Relaxed structures: Mg3Au2Cu

In Mg3Au2Cu, every Au atom was replaced by Ni, Zn or Rh. Each began in the structure of Mg3Au2Cu, and the atoms and the lattice relaxed within its symmetry.

Mg3Au2Cu (Cmmm), relaxed in r2SCAN:
{"group": "Cmmm", "cell": {"a": 4.503, "b": 13.512, "c": 3.308}, "sites": [["Au", "4j", 0, 0.1638, 0.5], ["Cu", "2c", 0, 0.5, 0.5], ["Mg", "2a", 0, 0, 0], ["Mg", "4i", 0, 0.3358, 0]]}

Mg3Au2Cu (Cmmm), relaxed in PBEsol:
{"group": "Cmmm", "cell": {"a": 4.495, "b": 13.478, "c": 3.287}, "sites": [["Au", "4j", 0, 0.1647, 0.5], ["Cu", "2c", 0, 0.5, 0.5], ["Mg", "2a", 0, 0, 0], ["Mg", "4i", 0, 0.3363, 0]]}

Mg3Au2Cu (Cmmm), relaxed in r2SCAN+rVV10:
{"group": "Cmmm", "cell": {"a": 4.484, "b": 13.447, "c": 3.296}, "sites": [["Au", "4j", 0, 0.1642, 0.5], ["Cu", "2c", 0, 0.5, 0.5], ["Mg", "2a", 0, 0, 0], ["Mg", "4i", 0, 0.3361, 0]]}

Mg3Au2Cu (Cmmm), relaxed in HSEsol:
{"group": "Cmmm", "cell": {"a": 4.461, "b": 13.41, "c": 3.333}, "sites": [["Au", "4j", 0, 0.1648, 0.5], ["Cu", "2c", 0, 0.5, 0.5], ["Mg", "2a", 0, 0, 0], ["Mg", "4i", 0, 0.3358, 0]]}

Mg3Ni2Cu (Cmmm), relaxed in PBEsol:
{"group": "Cmmm", "cell": {"a": 4.339, "b": 13.029, "c": 2.99}, "sites": [["Cu", "2c", 0, 0.5, 0.5], ["Mg", "2a", 0, 0, 0], ["Mg", "4i", 0, 0.3292, 0], ["Ni", "4j", 0, 0.1642, 0.5]]}

Mg3Ni2Cu (Cmmm), relaxed in r2SCAN+rVV10:
{"group": "Cmmm", "cell": {"a": 4.33, "b": 13.0, "c": 2.992}, "sites": [["Cu", "2c", 0, 0.5, 0.5], ["Mg", "2a", 0, 0, 0], ["Mg", "4i", 0, 0.3293, 0], ["Ni", "4j", 0, 0.1644, 0.5]]}

Mg3Ni2Cu (Cmmm), relaxed in HSE06:
{"group": "Cmmm", "cell": {"a": 4.364, "b": 13.115, "c": 3.023}, "sites": [["Cu", "2c", 0, 0.5, 0.5], ["Mg", "2a", 0, 0, 0], ["Mg", "4i", 0, 0.3279, 0], ["Ni", "4j", 0, 0.1635, 0.5]]}

Mg3Zn2Cu (Cmmm), relaxed in PBEsol:
{"group": "Cmmm", "cell": {"a": 4.495, "b": 13.451, "c": 3.26}, "sites": [["Cu", "2c", 0, 0.5, 0.5], ["Mg", "2a", 0, 0, 0], ["Mg", "4i", 0, 0.3394, 0], ["Zn", "4j", 0, 0.1692, 0.5]]}

Mg3Zn2Cu (Cmmm), relaxed in r2SCAN+rVV10:
{"group": "Cmmm", "cell": {"a": 4.494, "b": 13.444, "c": 3.25}, "sites": [["Cu", "2c", 0, 0.5, 0.5], ["Mg", "2a", 0, 0, 0], ["Mg", "4i", 0, 0.3391, 0], ["Zn", "4j", 0, 0.169, 0.5]]}

Mg3Zn2Cu (Cmmm), relaxed in HSE06:
{"group": "Cmmm", "cell": {"a": 4.644, "b": 13.769, "c": 3.225}, "sites": [["Cu", "2c", 0, 0.5, 0.5], ["Mg", "2a", 0, 0, 0], ["Mg", "4i", 0, 0.3408, 0], ["Zn", "4j", 0, 0.17, 0.5]]}

Mg3Rh2Cu (Cmmm), relaxed in PBEsol:
{"group": "Cmmm", "cell": {"a": 4.278, "b": 12.859, "c": 3.198}, "sites": [["Cu", "2c", 0, 0.5, 0.5], ["Mg", "2a", 0, 0, 0], ["Mg", "4i", 0, 0.3283, 0], ["Rh", "4j", 0, 0.1599, 0.5]]}

Mg3Rh2Cu (Cmmm), relaxed in r2SCAN+rVV10:
{"group": "Cmmm", "cell": {"a": 4.282, "b": 12.864, "c": 3.187}, "sites": [["Cu", "2c", 0, 0.5, 0.5], ["Mg", "2a", 0, 0, 0], ["Mg", "4i", 0, 0.3282, 0], ["Rh", "4j", 0, 0.1598, 0.5]]}

Mg3Rh2Cu (Cmmm), relaxed in HSEsol:
{"group": "Cmmm", "cell": {"a": 4.264, "b": 12.84, "c": 3.172}, "sites": [["Cu", "2c", 0, 0.5, 0.5], ["Mg", "2a", 0, 0, 0], ["Mg", "4i", 0, 0.3265, 0], ["Rh", "4j", 0, 0.159, 0.5]]}

Mg3Rh2Cu (Cmmm), relaxed in HSE06:
{"group": "Cmmm", "cell": {"a": 4.302, "b": 12.961, "c": 3.2}, "sites": [["Cu", "2c", 0, 0.5, 0.5], ["Mg", "2a", 0, 0, 0], ["Mg", "4i", 0, 0.326, 0], ["Rh", "4j", 0, 0.1588, 0.5]]}

Mg3Zn2Cu (Cmmm), held on the lattice of Mg3Au2Cu, relaxed in r2SCAN:
{"group": "Cmmm", "cell": {"a": 4.503, "b": 13.511, "c": 3.309}, "sites": [["Cu", "2c", 0, 0.5, 0.5], ["Mg", "2a", 0, 0, 0], ["Mg", "4i", 0, 0.339, 0], ["Zn", "4j", 0, 0.1689, 0.5]]}

Mg3Zn2Cu (Cmmm), held on the lattice of Mg3Au2Cu, relaxed in PBEsol:
{"group": "Cmmm", "cell": {"a": 4.495, "b": 13.477, "c": 3.287}, "sites": [["Cu", "2c", 0, 0.5, 0.5], ["Mg", "2a", 0, 0, 0], ["Mg", "4i", 0, 0.3393, 0], ["Zn", "4j", 0, 0.1692, 0.5]]}

Mg3Zn2Cu (Cmmm), held on the lattice of Mg3Au2Cu, relaxed in r2SCAN+rVV10:
{"group": "Cmmm", "cell": {"a": 4.484, "b": 13.447, "c": 3.296}, "sites": [["Cu", "2c", 0, 0.5, 0.5], ["Mg", "2a", 0, 0, 0], ["Mg", "4i", 0, 0.3389, 0], ["Zn", "4j", 0, 0.1688, 0.5]]}

Mg3Zn2Cu (Cmmm), held on the lattice of Mg3Au2Cu, relaxed in HSE06:
{"group": "Cmmm", "cell": {"a": 4.505, "b": 13.551, "c": 3.363}, "sites": [["Cu", "2c", 0, 0.5, 0.5], ["Mg", "2a", 0, 0, 0], ["Mg", "4i", 0, 0.34, 0], ["Zn", "4j", 0, 0.169, 0.5]]}
